Relaxed structures: Ba2SrWO6

One point defect at a time was put into Ba2SrWO6: Ba vacancy; W-on-Ba antisite. The perfect cell has 30 atoms. Its lattice was held, and the atoms relaxed.

Ba2SrWO6 (R-3), relaxed in r2SCAN (VASP):
{"group": "R-3", "cell": {"a": 6.137, "c": 14.647}, "sites": [["Ba", "6c", 0, 0, 0.2526], ["O", "18f", 0.0443, 0.5844, 0.2428], ["Sr", "3a", 0, 0, 0], ["W", "3b", 0, 0, 0.5]]}

A neutral Ba vacancy in Ba2SrWO6 (R-3), 30-atom cell, spin-polarized, relaxed in r2SCAN (VASP):
29
Lattice="-6.1365 0 0 -3.0683 -5.3144 0 0 0 14.6467" pbc="T T T"
Sr 0 0 0.022
Ba -6.137 -3.543 1.127
O -3.368 -3.135 1.118
O -1.737 -1.35 1.118
O -4.099 -0.83 1.118
W -3.068 -1.771 2.621
O -1.808 -2.798 3.416
O -4.588 -2.35 3.416
O -2.809 -0.167 3.416
Sr -6.137 -3.543 4.877
Ba -3.068 -1.771 6.278
O -7.627 -4.849 6.351
O -4.26 -4.181 6.351
O -6.522 -1.599 6.351
W 0 0 7.303
O -2.704 -3.783 8.509
O -4.993 -1.081 8.509
O -1.508 -0.45 8.509
Ba -6.137 -3.543 8.566
Sr -3.068 -1.771 9.772
Ba 0 0 10.856
O -6.487 -5.094 11.15
O -4.618 -3.071 11.15
O -7.305 -2.464 11.15
W -6.137 -3.543 12.229
Ba -3.068 -1.771 13.26
O -4.977 -4.61 13.372
O -7.64 -4.013 13.372
O -5.792 -2.005 13.372

A neutral Ba vacancy in Ba2SrWO6 (R-3), 30-atom cell, spin-polarized, relaxed in PBEsol (VASP):
29
Lattice="-6.1084 0 0 -3.0542 -5.2901 0 0 0 14.4857" pbc="T T T"
Sr 0 0 0.145
O -3.543 -3.164 1.111
O -1.597 -1.487 1.111
O -4.022 -0.64 1.111
Ba -6.108 -3.527 1.181
W -3.054 -1.763 2.446
O -1.848 -2.801 3.395
O -4.556 -2.289 3.395
O -2.759 -0.2 3.395
Sr -6.108 -3.527 4.77
Ba -3.054 -1.763 5.945
O -7.571 -4.86 6.28
O -4.223 -4.127 6.28
O -6.531 -1.593 6.28
W 0 0 7.215
O -2.643 -3.792 8.441
O -5.017 -1.105 8.441
O -1.503 -0.393 8.441
Ba -6.108 -3.527 8.509
Sr -3.054 -1.763 9.669
Ba 0 0 10.822
O -6.501 -5.056 10.989
O -4.588 -3.102 10.989
O -7.236 -2.422 10.989
W -6.108 -3.527 12.11
O -4.957 -4.62 13.205
O -7.631 -3.977 13.205
O -5.737 -1.983 13.205
Ba -3.054 -1.763 13.292

A neutral W-on-Ba antisite in Ba2SrWO6 (R-3), 30-atom cell, spin-polarized, relaxed in r2SCAN (VASP):
30
Lattice="-6.1365 0 0 -3.0683 -5.3144 0 0 0 14.6467" pbc="T T T"
Sr 0 0 0.363
Ba -6.137 -3.543 0.922
O -3.677 -3.163 1.373
O -1.559 -1.603 1.373
O -3.969 -0.549 1.373
W -3.068 -1.771 2.549
O -2.585 -3.339 3.723
O -4.667 -1.407 3.723
O -1.953 -0.569 3.723
Sr -6.137 -3.543 4.446
W 0 0 4.673
O -7.618 -4.762 5.994
O -4.34 -4.216 5.994
Ba -3.068 -1.771 6.034
O -6.452 -1.651 5.994
W 0 0 7.218
O -2.725 -3.726 8.241
O -4.933 -1.092 8.241
O -1.547 -0.497 8.241
Ba -6.137 -3.543 8.277
Sr -3.068 -1.771 9.697
O -6.476 -5.099 11.105
O -4.619 -3.059 11.105
O -7.314 -2.471 11.105
Ba 0 0 11.183
W -6.137 -3.543 12.171
O -4.925 -4.587 13.336
O -7.647 -4.07 13.336
O -5.838 -1.972 13.336
Ba -3.068 -1.771 13.525

A neutral W-on-Ba antisite in Ba2SrWO6 (R-3), 30-atom cell, spin-polarized, relaxed in PBEsol (VASP):
30
Lattice="-6.1084 0 0 -3.0542 -5.2901 0 0 0 14.4857" pbc="T T T"
Sr 0 0 0.39
Ba -6.108 -3.527 0.884
O -3.684 -3.143 1.343
O -1.544 -1.619 1.343
O -3.934 -0.528 1.343
W -3.054 -1.763 2.522
O -2.625 -3.384 3.704
O -4.672 -1.324 3.704
O -1.865 -0.582 3.704
Sr -6.108 -3.527 4.394
W 0 0 4.603
O -7.578 -4.744 5.913
O -4.319 -4.191 5.913
O -6.428 -1.645 5.913
Ba -3.054 -1.763 5.971
W 0 0 7.143
O -2.688 -3.704 8.151
Ba -6.108 -3.527 8.219
O -4.918 -1.111 8.151
O -1.557 -0.476 8.151
Sr -3.054 -1.763 9.598
O -6.49 -5.069 10.957
O -4.582 -3.085 10.957
O -7.254 -2.425 10.957
Ba 0 0 11.109
W -6.108 -3.527 12.026
O -4.912 -4.592 13.189
O -7.629 -4.03 13.189
O -5.784 -1.958 13.189
Ba -3.054 -1.763 13.413
